Relaxed structures: TiSi3C4

In TiSi3C4, every Ti atom was replaced by Zr, Hf or Ta. Each began in the structure of TiSi3C4, and the atoms and the lattice relaxed within its symmetry.

TiSi3C4 (R3m), relaxed in mBEEF (VASP):
{"group": "R3m", "cell": {"a": 3.119, "c": 31.092}, "sites": [["C", "3a", 0, 0, 0.2487], ["C", "3a", 0, 0, 0.5017], ["C", "3a", 0, 0, 0.7549], ["C", "3a", 0, 0, 0.9954], ["Si", "3a", 0, 0, 0.3098], ["Si", "3a", 0, 0, 0.5624], ["Si", "3a", 0, 0, 0.8151], ["Ti", "3a", 0, 0, 0.062]]}

ZrSi3C4 (R3m), unstable to distortion according to a learned potential, relaxed in r2SCAN (our DFT code):
{"group": "R3m", "cell": {"a": 3.184, "c": 32.159}, "sites": [["C", "3a", 0, 0, 0.0084], ["C", "3a", 0, 0, 0.2406], ["C", "3a", 0, 0, 0.4969], ["C", "3a", 0, 0, 0.7526], ["Si", "3a", 0, 0, 0.1824], ["Si", "3a", 0, 0, 0.4378], ["Si", "3a", 0, 0, 0.6932], ["Zr", "3a", 0, 0, 0.9381]]}

ZrSi3C4 (R3m), unstable to distortion according to a learned potential, relaxed in mBEEF (VASP):
{"group": "R3m", "cell": {"a": 3.175, "c": 32.041}, "sites": [["C", "3a", 0, 0, 0.2474], ["C", "3a", 0, 0, 0.503], ["C", "3a", 0, 0, 0.7594], ["C", "3a", 0, 0, 0.9917], ["Si", "3a", 0, 0, 0.3068], ["Si", "3a", 0, 0, 0.5621], ["Si", "3a", 0, 0, 0.8176], ["Zr", "3a", 0, 0, 0.0619]]}

HfSi3C4 (R3m), unstable to distortion according to a learned potential, relaxed in mBEEF (VASP):
{"group": "R3m", "cell": {"a": 3.169, "c": 31.818}, "sites": [["C", "3a", 0, 0, 0.0074], ["C", "3a", 0, 0, 0.2416], ["C", "3a", 0, 0, 0.4973], ["C", "3a", 0, 0, 0.7524], ["Hf", "3a", 0, 0, 0.9379], ["Si", "3a", 0, 0, 0.183], ["Si", "3a", 0, 0, 0.4378], ["Si", "3a", 0, 0, 0.6926]]}

TaSi3C4 (R3m), relaxed in mBEEF (VASP):
{"group": "R3m", "cell": {"a": 3.131, "c": 31.599}, "sites": [["C", "3a", 0, 0, 0.0067], ["C", "3a", 0, 0, 0.243], ["C", "3a", 0, 0, 0.4977], ["C", "3a", 0, 0, 0.7519], ["Si", "3a", 0, 0, 0.1832], ["Si", "3a", 0, 0, 0.4374], ["Si", "3a", 0, 0, 0.6914], ["Ta", "3a", 0, 0, 0.9387]]}

ZrSi3C4 (R3m), held on the lattice of TiSi3C4, relaxed in r2SCAN (our DFT code):
{"group": "R3m", "cell": {"a": 3.128, "c": 31.172}, "sites": [["C", "3a", 0, 0, 0.0087], ["C", "3a", 0, 0, 0.2406], ["C", "3a", 0, 0, 0.497], ["C", "3a", 0, 0, 0.7526], ["Si", "3a", 0, 0, 0.1821], ["Si", "3a", 0, 0, 0.4376], ["Si", "3a", 0, 0, 0.693], ["Zr", "3a", 0, 0, 0.9385]]}

ZrSi3C4 (R3m), held on the lattice of TiSi3C4, relaxed in PBEsol (our DFT code):
{"group": "R3m", "cell": {"a": 3.122, "c": 31.125}, "sites": [["C", "3a", 0, 0, 0.2474], ["C", "3a", 0, 0, 0.503], ["C", "3a", 0, 0, 0.7593], ["C", "3a", 0, 0, 0.9913], ["Si", "3a", 0, 0, 0.3072], ["Si", "3a", 0, 0, 0.5626], ["Si", "3a", 0, 0, 0.8179], ["Zr", "3a", 0, 0, 0.0613]]}

ZrSi3C4 (R3m), held on the lattice of TiSi3C4, relaxed in mBEEF (VASP):
{"group": "R3m", "cell": {"a": 3.119, "c": 31.091}, "sites": [["C", "3a", 0, 0, 0.0086], ["C", "3a", 0, 0, 0.2406], ["C", "3a", 0, 0, 0.497], ["C", "3a", 0, 0, 0.7527], ["Si", "3a", 0, 0, 0.1821], ["Si", "3a", 0, 0, 0.4376], ["Si", "3a", 0, 0, 0.693], ["Zr", "3a", 0, 0, 0.9384]]}
